Crystal record: CdGeBr4 (C2/m)

The starting structure is a calculated one from the Alexandria database (agm005727871).

We optimised the atoms and lattice with plane-wave rev-vdW-DF2 in VASP, keeping the symmetry. We then ran G0W0@HSE06 (VASP) and the hybrid HSE06 (VASP) on the result. For comparison we relaxed it with r2SCAN+rVV10 (VASP).

Computing times, on virtual CPUs of a shared AMD EPYC server
Method | k-points | One run
rev-vdW-DF2 (VASP) | 7×4×7 | 2.1 min on 2 CPUs
r2SCAN+rVV10 (VASP) | 7×4×7 | 3.6 min on 4 CPUs
HSE06 (VASP) | 4×3×4 | 3.9 min on 16 CPUs
DD-PBE0 (VASP) | 4×3×4 | 4 min on 16 CPUs
G0W0@HSE06 (VASP) | 3×2×3 | 24 min on 16 CPUs
evGW0@PBEsol (VASP) | 3×2×3 | 20 min on 16 CPUs
One run is the wall time to compute the 6-atom cell from scratch, at fixed geometry with those k-points, plus any analysis of its bands, orbitals and charges, which differs between methods. One run of DD-PBE0 (VASP) leaves out the run for its permittivity.

The G0W0@HSE06 gap is rough, as its basis and k-mesh aren't fully converged. The formation energy's elemental references include the Br2 molecule.

The crystal is monoclinic, C2/m (No. 12), with a = 14.372 Å, b = 4.015 Å, c = 6.969 Å, β = 118.9°. Its sites are Ge 2d (0, 1/2, 1/2); Br 4i (0.1279, 0, 0.458), 4i (0.3732, 0, 0.037); Cd 2a (0, 0, 0). Cd has 6 Br at 2.81 Å; Ge has 6 Br at 2.83 to 2.84 Å.

Property | Method and value
Band gap (eV) | rev-vdW-DF2 gives 2.24, G0W0@HSE06 gives 4.09, r2SCAN+rVV10 gives 2.76, HSE06 gives 3.31
Formation energy (eV/atom) | rev-vdW-DF2 gives −0.949, r2SCAN+rVV10 gives −0.992
Volume per atom (Å³) | rev-vdW-DF2 gives 29.34, r2SCAN+rVV10 gives 29.07
Bulk modulus (GPa) | rev-vdW-DF2 gives 19, r2SCAN+rVV10 gives 20
Harmonic-mean electron mass (m_e) | rev-vdW-DF2 gives 0.443
Shear modulus (GPa) | rev-vdW-DF2 gives 9, r2SCAN+rVV10 gives 10

In rev-vdW-DF2 the gap is indirect; the valence edge is mainly Br p and Ge s; the conduction edge is mainly Cd s and Br p. The self-consistent evGW0@PBEsol in the program VASP gives a band gap of 3.68 eV. BEEF-vdW in the program VASP disagrees on the volume per atom, giving 32.75 Å³.

At 0 K, rev-vdW-DF2 finds no imaginary vibration at the zone centre.